Sc2SSe2 (C2/m)

The starting structure is a calculated one, made by putting other elements into a structure from the Materials Project or the Crystallography Open Database and relaxing it with the learned potential PET-OMat.

The geometry is from r2SCAN (our DFT code, 500 eV cutoff) under symmetry constraints. Single-point runs followed with the hybrid HSE06 (our DFT code).

Computing times, on virtual CPUs of a shared AMD EPYC server
Method | k-points | One run
r2SCAN (our DFT code) | 5×5×5 | 76 s on 1 CPU
r2SCAN+D3(BJ) (our DFT code) | 5×5×5 | 37 s on 1 CPU
HSE06 (our DFT code) | 3×3×3 | 83 s on 1 CPU
DD-RSH-CAM (our DFT code) | 3×3×3 | 1.8 min on 1 CPU
One run is the wall time to compute the 10-atom cell from scratch, at fixed geometry with those k-points, plus any analysis of its bands, orbitals and charges, which differs between methods. One run of DD-RSH-CAM (our DFT code) leaves out the run for its permittivity.

The formation energy's elemental references include the S8 molecule. For the thermal conductivity, force constants were fitted to randomly displaced supercells, with k-meshes of their own, for the phonons' Boltzmann equation with three-phonon, four-phonon and isotope scattering. The crystal is perfect, ordered and at its 0 K volume, and conduction and scattering by electrons are left out. With r2SCAN or PBEsol, half of about 90 measured crystals came within a fifth and nine in ten within a factor of 2, not counting the softest and most anharmonic, for which no value is given. Heat that tunnels between modes is added, by Wigner's formula. A random alloy can conduct several times less than an ordered one, and tens of times less if its masses differ widely. A learned potential lacks long-range dipole forces, and is typically 10 to 25% from DFT.

The crystal is monoclinic, C2/m (No. 12), with a = 6.522 Å, b = 11.453 Å, c = 6.486 Å, β = 107.2°. Its sites are S 4i (0.726, 0, 0.232); Sc 2a (0, 0, 0), 2d (0, 1/2, 1/2), 4g (0, 0.3376, 0); Se 8j (0.242, 0.1641, 0.252).

Property | Method and value
Band gap (eV) | r2SCAN gives 1.01, HSE06 gives 1.52
Formation energy (eV/atom) | r2SCAN gives −2.061
Volume per atom (Å³) | r2SCAN gives 23.14
Mean lattice thermal conductivity at 300 K (W/(m K)) | r2SCAN gives 4.59

In r2SCAN the gap is indirect; the valence edge is mainly Se p and S p; the conduction edge is mainly Sc d. Local-orbital LDA in the program CP2K disagrees on the band gap, giving 0.27 eV. PBEsol in our DFT code disagrees on the band gap, giving 0.44 eV. TASK in the program GPAW has no result, as it didn't converge within the allowed steps.

At 0 K, r2SCAN finds no imaginary vibration at the zone centre.